Computed properties of VCu2Ge (P4/mmm)

VCu2Ge was built from HfZn2Ga (P4/mmm) by replacing Ga by Ge, then replacing Hf by V, then replacing Zn by Cu.

The geometry is from PBEsol (GPAW, 550 eV cutoff) under symmetry constraints. Values from the machine-learned potential SevenNet-l3i5, r2SCAN (our DFT code) and PBE (our DFT code) follow a separate relaxation.

Computing times, on virtual CPUs of a shared Intel Xeon (Granite Rapids) server
Method | k-points | One run
PBEsol (GPAW) | 10×10×10 | not given
PBE (our DFT code) | 10×10×10 | 21 s on 1 CPU
r2SCAN (our DFT code) | 10×10×10 | 82 s on 1 CPU
SevenNet-l3i5 | n/a | under 1 s on 1 CPU
One run is the wall time to compute the 4-atom cell from scratch, at fixed geometry with those k-points, plus any analysis of its bands, orbitals and charges, which differs between methods.

The density of states is a broadened average over interpolated bands, and can be 20% or more from the value at the Fermi level itself. The Fermi velocity is from interpolated bands, which at times puts it 10 to 20% too low.

The crystal is tetragonal (P4/mmm). Its primitive cell in JSON:
{"lattice_angstrom": [[3.5964, 0.0, 0.0], [0.0, 3.5964, 0.0], [0.0, 0.0, 3.9034]], "species": ["Cu", "Cu", "Ge", "V"], "fractional": [[0.5, 0.0, 0.5], [0.0, 0.5, 0.5], [0.0, 0.0, 0.0], [0.5, 0.5, 0.0]]}

At 0 K, SevenNet-l3i5 finds it unstable, with imaginary vibration in a supercell of 32 atoms (down to 31i cm⁻¹).

Formation energy (eV/atom): PBEsol gives −0.105, SevenNet-l3i5 gives 0.026, r2SCAN gives −0.063, PBE gives −0.063
Volume per atom (Å³): PBEsol gives 12.62, SevenNet-l3i5 gives 13.10, r2SCAN gives 12.70, PBE gives 13.09
Bulk modulus (GPa): SevenNet-l3i5 gives 156
Density of states at E_F (states/eV per atom): PBEsol gives 0.54, r2SCAN gives 0.50, PBE gives 0.56
Mean Fermi velocity (10⁵ m/s): PBEsol gives 3.2, r2SCAN gives 3.4, PBE gives 3.1

It has no band gap in PBEsol, and the states at the Fermi level are mainly V d.